Tetragonal GaAsSiO from first principles

This crystal was built from CrAsSiO (P4/nmm) by replacing Cr by Ga.

We optimised the atoms and lattice with plane-wave r2SCAN in our DFT code, keeping the symmetry. For comparison we relaxed it with the hybrid HSE06 (our DFT code).

Computing times, on virtual CPUs of a shared Intel Xeon server
Method | k-points | One run
r2SCAN (our DFT code) | 9×9×4 | 2.9 min on 1 CPU
MS-PBEl (VASP) | 9×9×4 | not given
r2SCAN (our DFT code, second run) | 9×9×4 | 90 s on 1 CPU
HSE06 (our DFT code) | 7×7×3 | 3.8 min on 2 CPUs
HSE06 (VASP) | 10×10×4 | not given
One run is the wall time to compute the 8-atom cell from scratch, at fixed geometry with those k-points, plus any analysis of its bands, orbitals and charges, which differs between methods. HSE06 (VASP) takes its exact exchange from every second k-point along each axis.

The cell's proportions changed by 37% as it relaxed. A machine-learned potential finds that this structure, once disturbed, distorts and gains at least 173 meV per atom. HSE06 tends to make a metal's bands too wide and its moments too large, so a GGA is often nearer to measurement. The density of states is a broadened average over interpolated bands, and can be 20% or more from the value at the Fermi level itself.

The crystal is tetragonal (P4/nmm). Its primitive cell in JSON:
{"lattice_angstrom": [[3.5368, 0.0, 0.0], [0.0, 3.5368, 0.0], [0.0, 0.0, 10.9123]], "species": ["O", "O", "Si", "Si", "Ga", "Ga", "As", "As"], "fractional": [[0.0, 0.0, 0.5], [0.5, 0.5, 0.5], [0.0, 0.0, 0.0], [0.5, 0.5, 0.0], [0.5, 0.0, 0.5805], [0.0, 0.5, 0.4195], [0.5, 0.0, 0.8024], [0.0, 0.5, 0.1976]]}

Method | Formation energy (eV/atom) | Volume per atom (Å³) | Density of states at E_F (states/eV per atom) | Highest phonon at Γ (cm⁻¹)
r2SCAN | −0.483 | 17.06 | 0.27 | 660
HSE06 | −0.434 | 17.00 | 0.15 | n/a

It has no band gap in r2SCAN. It has none in HSE06 either. The machine-learned potential CHGNet 0.3.0 has no result, as it relaxes the crystal to another structure.

At 0 K, r2SCAN finds it unstable, with imaginary vibration at the zone centre (down to 251i cm⁻¹).